Relaxed structures: Sr2IrPt3Ga4

In Sr2IrPt3Ga4, one Ga atom in 12 (site 3 of 3) was replaced by In or Sn. All runs used one cell of 30 atoms, in which the atoms and the lattice relaxed.

Sr2IrPt3Ga4 (C222), relaxed in r2SCAN:
{"group": "C222", "cell": {"a": 6.104, "b": 6.11, "c": 10.421}, "sites": [["Ga", "2c", 0, 0.5, 0.5], ["Ga", "2d", 0, 0, 0.5], ["Ga", "4k", 0.25, 0.25, 0.8757], ["Ir", "2a", 0, 0, 0], ["Pt", "2b", 0, 0.5, 0], ["Pt", "4k", 0.25, 0.25, 0.6305], ["Sr", "4k", 0.25, 0.25, 0.245]]}

Sr2IrPt3Ga4 (C222), relaxed in PBEsol:
{"group": "C222", "cell": {"a": 6.041, "b": 6.052, "c": 10.437}, "sites": [["Ga", "2c", 0, 0.5, 0.5], ["Ga", "2d", 0, 0, 0.5], ["Ga", "4k", 0.25, 0.25, 0.874], ["Ir", "2a", 0, 0, 0], ["Pt", "2b", 0, 0.5, 0], ["Pt", "4k", 0.25, 0.25, 0.6313], ["Sr", "4k", 0.25, 0.25, 0.2447]]}

In substituting for Ga (site 3 of 3) in Sr2IrPt3Ga4 (C222), 1 in 12, relaxed in r2SCAN:
30
Lattice="4.3432 4.3514 0 -4.354 8.7137 0 0 0 10.4381" pbc="T T T"
Pt -2.179 6.534 0.008
Ir -0.007 8.71 0.007
Ir -0.017 4.468 0.065
Pt 2.06 6.546 0.068
Pt -2.075 10.874 0.068
Ir 0.002 12.953 0.065
Ga 2.17 4.353 1.311
Ga -2.174 8.701 1.315
Ga 2.16 8.719 1.315
Sr -0.002 2.178 2.55
Sr -0.02 6.546 2.58
Sr 0.006 10.874 2.58
Pt 2.17 4.353 3.867
Pt -2.169 8.699 3.865
Pt 2.155 8.721 3.865
Ga -0.011 4.391 5.196
Ga -2.179 6.534 5.218
Ga 2.132 6.539 5.191
Ga -0.007 8.71 5.22
Ga -2.147 10.881 5.191
Ga -0.004 13.029 5.196
Pt -0.002 2.178 6.421
Pt -0.015 6.544 6.574
Pt 0 10.876 6.574
Sr 2.17 4.353 7.854
Sr -2.167 8.696 7.867
Sr 2.153 8.724 7.867
In -0.002 2.178 9.124
Ga -0.028 6.557 9.117
Ga 0.013 10.863 9.117

In substituting for Ga (site 3 of 3) in Sr2IrPt3Ga4 (C222), 1 in 12, relaxed in PBEsol:
30
Lattice="4.2976 4.3042 0 -4.3148 8.6256 0 0 0 10.4593" pbc="T T T"
Pt -2.16 6.468 0.007
Ir -0.011 8.62 0.008
Ir -0.022 4.42 0.067
Pt 2.038 6.481 0.068
Pt -2.061 10.759 0.068
Ir -0.001 12.82 0.067
Ga 2.146 4.307 1.326
Ga -2.153 8.609 1.338
Ga 2.131 8.63 1.338
Sr -0.003 2.155 2.545
Sr -0.02 6.475 2.584
Sr -0.003 10.764 2.584
Pt 2.146 4.307 3.862
Pt -2.151 8.61 3.865
Pt 2.129 8.63 3.865
Ga -0.011 4.343 5.204
Ga -2.16 6.468 5.231
Ga 2.111 6.468 5.199
Ga -0.011 8.62 5.233
Ga -2.134 10.771 5.199
Ga -0.012 12.897 5.204
Pt -0.003 2.155 6.45
Pt -0.015 6.473 6.595
Pt -0.008 10.767 6.595
Sr 2.146 4.307 7.874
Sr -2.149 8.607 7.885
Sr 2.126 8.633 7.885
In -0.003 2.155 9.129
Ga -0.03 6.489 9.118
Ga 0.007 10.751 9.118

Sn substituting for Ga (site 3 of 3) in Sr2IrPt3Ga4 (C222), 1 in 12, relaxed in r2SCAN:
30
Lattice="4.3275 4.327 0 -4.3335 8.66 0 0 0 10.5321" pbc="T T T"
Pt -2.168 6.494 0.004
Ir -0.004 8.658 0.005
Ir -0.013 4.425 0.051
Pt 2.06 6.504 0.053
Pt -2.067 10.812 0.053
Ir 0.005 12.891 0.051
Ga 2.163 4.328 1.338
Ga -2.158 8.645 1.332
Ga 2.15 8.671 1.332
Sr -0.001 2.165 2.586
Sr -0.01 6.502 2.616
Sr 0.002 10.814 2.616
Pt 2.163 4.328 3.9
Pt -2.16 8.649 3.893
Pt 2.152 8.667 3.893
Ga -0.009 4.343 5.246
Ga 2.148 6.5 5.244
Ga -4.327 8.646 5.246
Ga -2.156 10.816 5.244
Ga -2.168 6.494 5.259
Ga -0.004 8.658 5.26
Pt -0.001 2.165 6.551
Pt -0.007 6.497 6.627
Pt -0.001 10.819 6.627
Sr 2.163 4.328 7.903
Sr -2.146 8.638 7.924
Sr 2.138 8.678 7.924
Sn -0.001 2.165 9.236
Ga -0.029 6.518 9.185
Ga 0.021 10.798 9.185

Sn substituting for Ga (site 3 of 3) in Sr2IrPt3Ga4 (C222), 1 in 12, relaxed in PBEsol:
30
Lattice="4.2827 4.2808 0 -4.2968 8.5757 0 0 0 10.5477" pbc="T T T"
Pt -2.151 6.431 0.003
Ir -0.009 8.571 0.005
Ir -0.019 4.383 0.052
Pt 2.033 6.442 0.053
Pt -2.052 10.7 0.053
Ir 0 12.759 0.052
Ga 2.139 4.283 1.35
Ga -2.14 8.557 1.354
Ga 2.121 8.585 1.354
Sr -0.002 2.143 2.576
Sr -0.012 6.434 2.621
Sr -0.006 10.708 2.621
Pt 2.139 4.283 3.891
Pt -2.146 8.565 3.892
Pt 2.127 8.577 3.892
Ga -0.009 4.295 5.253
Ga -2.151 6.431 5.269
Ga 2.127 6.431 5.251
Ga -0.009 8.571 5.268
Ga -2.146 10.711 5.251
Ga -0.01 12.847 5.253
Pt -0.002 2.143 6.578
Pt -0.008 6.429 6.642
Pt -0.011 10.713 6.642
Sr 2.139 4.283 7.921
Sr -2.129 8.552 7.937
Sr 2.111 8.59 7.937
Sn -0.002 2.143 9.24
Ga -0.033 6.452 9.179
Ga 0.014 10.69 9.179
